Relaxed structures: Mo4AlS8

Hydrostatic pressure was applied to Mo4AlS8. The atoms and the lattice relaxed at each pressure.

Mo4AlS8 (F-43m), spin-polarized, relaxed in r2SCAN (VASP):
{"group": "F-43m", "cell": {"a": 9.778}, "sites": [["Al", "4d", 0.25, 0.25, 0.75], ["Mo", "16e", 0.1481, 0.1481, 0.3519], ["S", "16e", 0.1162, 0.1162, 0.6162], ["S", "16e", 0.1168, 0.1168, 0.1168]]}

Mo4AlS8 (F-43m), spin-polarized, relaxed in AM05 (SIESTA):
{"group": "F-43m", "cell": {"a": 9.672}, "sites": [["Al", "4a", 0, 0, 0], ["Mo", "16e", 0.1027, 0.1027, 0.6027], ["S", "16e", 0.1348, 0.1348, 0.3652], ["S", "16e", 0.1357, 0.1357, 0.8643]]}

Mo4AlS8 (F-43m), at 1.5 GPa, spin-polarized, relaxed in r2SCAN (VASP):
{"group": "F-43m", "cell": {"a": 9.73}, "sites": [["Al", "4c", 0.25, 0.25, 0.25], ["Mo", "16e", 0.1479, 0.1479, 0.8521], ["S", "16e", 0.1161, 0.1161, 0.1161], ["S", "16e", 0.1162, 0.1162, 0.6162]]}

Mo4AlS8 (F-43m), at 1.5 GPa, spin-polarized, relaxed in PBEsol (GPAW):
{"group": "F-43m", "cell": {"a": 9.618}, "sites": [["Al", "4d", 0.25, 0.25, 0.75], ["Mo", "16e", 0.1471, 0.1471, 0.3529], ["S", "16e", 0.1145, 0.1145, 0.6145], ["S", "16e", 0.1146, 0.1146, 0.1146]]}

Mo4AlS8 (F-43m), at 1.5 GPa, spin-polarized, relaxed in AM05 (SIESTA):
{"group": "F-43m", "cell": {"a": 9.627}, "sites": [["Al", "4d", 0.25, 0.25, 0.75], ["Mo", "16e", 0.1471, 0.1471, 0.3529], ["S", "16e", 0.1143, 0.1143, 0.6143], ["S", "16e", 0.1146, 0.1146, 0.1146]]}

Mo4AlS8 (F-43m), at 4.5 GPa, spin-polarized, relaxed in r2SCAN (VASP):
{"group": "F-43m", "cell": {"a": 9.645}, "sites": [["Al", "4d", 0.25, 0.25, 0.75], ["Mo", "16e", 0.1475, 0.1475, 0.1475], ["S", "16e", 0.1151, 0.1151, 0.3849], ["S", "16e", 0.1161, 0.1161, 0.8839]]}

Mo4AlS8 (F-43m), at 4.5 GPa, spin-polarized, relaxed in PBEsol (GPAW):
{"group": "F-43m", "cell": {"a": 9.537}, "sites": [["Al", "4c", 0.25, 0.25, 0.25], ["Mo", "16e", 0.1468, 0.1468, 0.8532], ["S", "16e", 0.1135, 0.1135, 0.6135], ["S", "16e", 0.1145, 0.1145, 0.1145]]}

Mo4AlS8 (F-43m), at 4.5 GPa, spin-polarized, relaxed in AM05 (SIESTA):
{"group": "F-43m", "cell": {"a": 9.546}, "sites": [["Al", "4c", 0.25, 0.25, 0.25], ["Mo", "16e", 0.1468, 0.1468, 0.8532], ["S", "16e", 0.1135, 0.1135, 0.6135], ["S", "16e", 0.1144, 0.1144, 0.1144]]}
